Relaxed structures: TiPdSi

In TiPdSi, one Si atom in 8 was replaced by Al, Ge or In. All runs used one cell of 24 atoms, in which the atoms and the lattice relaxed.

TiPdSi (Pnma), relaxed in r2SCAN+D3(BJ):
{"group": "Pnma", "cell": {"a": 6.292, "b": 3.748, "c": 7.35}, "sites": [["Pd", "4c", 0.1456, 0.75, 0.4378], ["Si", "4c", 0.2456, 0.25, 0.6259], ["Ti", "4c", 0.0296, 0.75, 0.8233]]}

Al substituting for Si in TiPdSi (Pnma), 1 in 8, relaxed in r2SCAN:
24
Lattice="-6.3447 -3.7786 -0.0025 6.3447 -3.7786 0.0025 0.003 3.7786 7.4188" pbc="T T T"
Pd -2.254 -2.834 0.443
Pd 4.093 -2.834 0.467
Si -4.69 -2.834 0.933
Si 1.592 -2.834 0.931
Ti -0.167 -4.774 1.284
Ti -0.167 -0.894 1.284
Ti 2.958 -0.98 2.386
Ti -3.386 -0.909 2.384
Al -1.516 -2.834 2.777
Si 4.8 -2.834 2.783
Pd 0.95 0.945 3.249
Pd 0.951 -2.834 3.255
Pd -0.926 -4.753 4.178
Pd -0.926 -0.915 4.178
Si -4.807 -0.942 4.645
Si 1.537 -0.947 4.647
Ti 3.363 -2.834 5.03
Ti -3.004 -2.834 5.067
Ti 0.18 -2.834 6.112
Ti 0.185 0.945 6.125
Si -1.614 -0.942 6.485
Si 4.731 -0.947 6.488
Pd -4.095 -0.949 6.948
Pd 2.25 -0.94 6.95

Al substituting for Si in TiPdSi (Pnma), 1 in 8, relaxed in PBEsol:
24
Lattice="-6.2893 -3.7649 0.0005 6.2893 -3.7649 -0.0005 -0.0006 3.7649 7.3862" pbc="T T T"
Pd -2.23 -2.824 0.433
Pd 4.06 -2.824 0.456
Si -4.647 -2.824 0.937
Si 1.573 -2.824 0.927
Ti -0.172 -4.757 1.284
Ti -0.172 -0.89 1.284
Ti 2.929 -0.988 2.374
Ti -3.361 -0.895 2.375
Al -1.52 -2.824 2.761
Si 4.758 -2.824 2.767
Pd 0.938 -2.824 3.244
Pd 0.945 0.941 3.241
Pd -0.919 -4.733 4.156
Pd -0.919 -0.914 4.156
Si -4.762 -0.937 4.627
Si 1.527 -0.946 4.626
Ti -2.979 -2.824 5.05
Ti 3.333 -2.824 5.003
Ti 0.185 -2.824 6.084
Ti 0.185 0.941 6.089
Si -1.601 -0.939 6.455
Si 4.688 -0.943 6.455
Pd -4.067 -0.946 6.926
Pd 2.222 -0.936 6.926

Al substituting for Si in TiPdSi (Pnma), 1 in 8, relaxed in r2SCAN+D3(BJ):
24
Lattice="-6.3026 -3.7564 -0.0022 6.3026 -3.7564 0.0022 0.0026 3.7564 7.3841" pbc="T T T"
Pd -2.237 -2.817 0.442
Pd 4.067 -2.817 0.464
Si -4.66 -2.817 0.931
Si 1.579 -2.817 0.928
Ti -0.169 -4.744 1.279
Ti -0.169 -0.89 1.279
Ti 2.938 -0.975 2.375
Ti -3.365 -0.904 2.373
Al -1.511 -2.817 2.762
Si 4.766 -2.817 2.768
Pd 0.944 -2.817 3.239
Pd 0.944 0.939 3.234
Pd -0.921 -4.723 4.157
Pd -0.921 -0.912 4.157
Si -4.773 -0.936 4.624
Si 1.529 -0.942 4.627
Ti -2.982 -2.817 5.042
Ti 3.341 -2.817 5.005
Ti 0.181 -2.817 6.083
Ti 0.185 0.939 6.095
Si -1.601 -0.937 6.454
Si 4.701 -0.941 6.456
Pd -4.069 -0.944 6.916
Pd 2.233 -0.935 6.918

Ge substituting for Si in TiPdSi (Pnma), 1 in 8, relaxed in r2SCAN:
24
Lattice="-6.3452 -3.778 -0.007 6.3452 -3.778 0.007 0.0084 3.778 7.4061" pbc="T T T"
Pd -2.269 -2.833 0.396
Pd 4.092 -2.833 0.469
Si -4.722 -2.833 0.922
Si 1.604 -2.833 0.933
Ti -0.183 -4.728 1.307
Ti -0.183 -0.939 1.307
Ti 2.977 -0.974 2.388
Ti -3.369 -0.915 2.381
Ge -1.597 -2.833 2.759
Si 4.8 -2.833 2.778
Pd 0.94 0.944 3.235
Pd 0.949 -2.833 3.258
Pd -0.9 -4.75 4.191
Pd -0.9 -0.917 4.191
Si -4.777 -0.949 4.628
Si 1.568 -0.94 4.635
Ti -2.983 -2.833 5.032
Ti 3.364 -2.833 5.013
Ti 0.199 -2.833 6.105
Ti 0.197 0.944 6.095
Si -1.605 -0.953 6.48
Si 4.74 -0.936 6.487
Pd -4.093 -0.954 6.938
Pd 2.252 -0.935 6.945

Ge substituting for Si in TiPdSi (Pnma), 1 in 8, relaxed in PBEsol:
24
Lattice="-6.2939 -3.7579 -0.0091 6.2939 -3.7579 0.0091 0.0107 3.7579 7.3769" pbc="T T T"
Pd -2.246 -2.818 0.392
Pd 4.062 -2.818 0.463
Si -4.685 -2.818 0.92
Si 1.591 -2.818 0.933
Ti -0.187 -4.701 1.301
Ti -0.187 -0.935 1.301
Ti 2.953 -0.968 2.381
Ti -3.341 -0.911 2.372
Ge -1.58 -2.818 2.746
Si 4.765 -2.818 2.765
Pd 0.945 -2.818 3.249
Pd 0.938 0.939 3.228
Pd -0.897 -4.723 4.168
Pd -0.897 -0.914 4.168
Si -4.739 -0.944 4.612
Si 1.555 -0.935 4.621
Ti -2.954 -2.818 5.008
Ti 3.34 -2.818 4.994
Ti 0.205 -2.818 6.081
Ti 0.202 0.939 6.072
Si -1.59 -0.947 6.45
Si 4.704 -0.931 6.459
Pd -4.061 -0.948 6.915
Pd 2.233 -0.931 6.925

Ge substituting for Si in TiPdSi (Pnma), 1 in 8, relaxed in r2SCAN+D3(BJ):
24
Lattice="-6.3022 -3.7562 -0.0076 6.3022 -3.7562 0.0076 0.0089 3.7562 7.3709" pbc="T T T"
Pd -2.252 -2.817 0.394
Pd 4.065 -2.817 0.467
Si -4.693 -2.817 0.919
Si 1.59 -2.817 0.93
Ti -0.184 -4.7 1.301
Ti -0.184 -0.934 1.301
Ti 2.955 -0.968 2.377
Ti -3.347 -0.91 2.369
Ge -1.588 -2.817 2.745
Si 4.766 -2.817 2.764
Pd 0.943 -2.817 3.242
Pd 0.935 0.939 3.221
Pd -0.895 -4.722 4.17
Pd -0.895 -0.912 4.17
Si -4.742 -0.944 4.607
Si 1.56 -0.934 4.615
Ti -2.959 -2.817 5.007
Ti 3.343 -2.817 4.99
Ti 0.2 -2.817 6.076
Ti 0.198 0.939 6.066
Si -1.591 -0.947 6.448
Si 4.711 -0.931 6.455
Pd -4.066 -0.948 6.905
Pd 2.236 -0.93 6.913

In substituting for Si in TiPdSi (Pnma), 1 in 8, relaxed in r2SCAN:
24
Lattice="-6.372 -3.8108 -0.0196 6.372 -3.8108 0.0196 0.0232 3.8108 7.4764" pbc="T T T"
Pd -2.301 -2.858 0.306
Pd 4.103 -2.858 0.483
Si -4.688 -2.858 0.92
Si 1.56 -2.858 0.932
Ti -0.155 -4.849 1.281
Ti -0.155 -0.868 1.281
Ti 2.939 -4.645 2.386
Ti 2.939 -1.072 2.386
In -1.609 -2.858 2.787
Si 4.842 -2.858 2.815
Pd 1.009 -2.858 3.311
Pd 1.003 0.953 3.261
Pd -0.875 -4.863 4.266
Pd -0.875 -0.853 4.266
Si -4.798 -0.96 4.67
Si 1.574 -0.945 4.689
Ti 3.39 -2.858 5.072
Ti -3.02 -2.858 5.182
Ti 0.21 -2.858 6.171
Ti 0.21 0.953 6.166
Si -1.592 -0.966 6.544
Si 4.78 -0.94 6.564
Pd -4.107 -0.972 6.989
Pd 2.265 -0.933 7.008

In substituting for Si in TiPdSi (Pnma), 1 in 8, relaxed in PBEsol:
24
Lattice="-6.3124 -3.7977 -0.0197 6.3124 -3.7977 0.0197 0.0232 3.7977 7.4392" pbc="T T T"
Pd -2.275 -2.848 0.3
Pd 4.068 -2.848 0.476
Si -4.648 -2.848 0.921
Si 1.541 -2.848 0.927
Ti -0.159 -4.827 1.283
Ti -0.159 -0.87 1.283
Ti 2.913 -4.622 2.371
Ti 2.913 -1.075 2.371
In -1.612 -2.848 2.771
Si 4.802 -2.848 2.801
Pd 0.993 -2.848 3.299
Pd 0.996 0.949 3.254
Pd -0.868 -4.84 4.238
Pd -0.868 -0.857 4.238
Si -4.747 -0.956 4.645
Si 1.566 -0.943 4.665
Ti 3.36 -2.848 5.045
Ti -2.986 -2.848 5.158
Ti 0.215 -2.848 6.139
Ti 0.211 0.949 6.128
Si -1.574 -0.963 6.51
Si 4.738 -0.936 6.529
Pd -4.071 -0.969 6.96
Pd 2.242 -0.93 6.979

In substituting for Si in TiPdSi (Pnma), 1 in 8, relaxed in r2SCAN+D3(BJ):
24
Lattice="-6.3274 -3.7882 -0.0193 6.3274 -3.7882 0.0193 0.0228 3.7882 7.4423" pbc="T T T"
Pd -2.283 -2.841 0.306
Pd 4.075 -2.841 0.481
Si -4.659 -2.841 0.918
Si 1.546 -2.841 0.929
Ti -0.157 -4.816 1.278
Ti -0.157 -0.866 1.278
Ti 2.918 -4.617 2.374
Ti 2.918 -1.065 2.374
In -1.606 -2.841 2.773
Si 4.808 -2.841 2.801
Pd 0.998 0.947 3.248
Pd 0.998 -2.841 3.296
Pd -0.87 -4.832 4.245
Pd -0.87 -0.85 4.245
Si -4.76 -0.954 4.649
Si 1.567 -0.94 4.669
Ti 3.368 -2.841 5.049
Ti -2.994 -2.841 5.157
Ti 0.211 -2.841 6.142
Ti 0.21 0.947 6.136
Si -1.578 -0.96 6.513
Si 4.749 -0.934 6.532
Pd -4.079 -0.967 6.958
Pd 2.248 -0.927 6.977
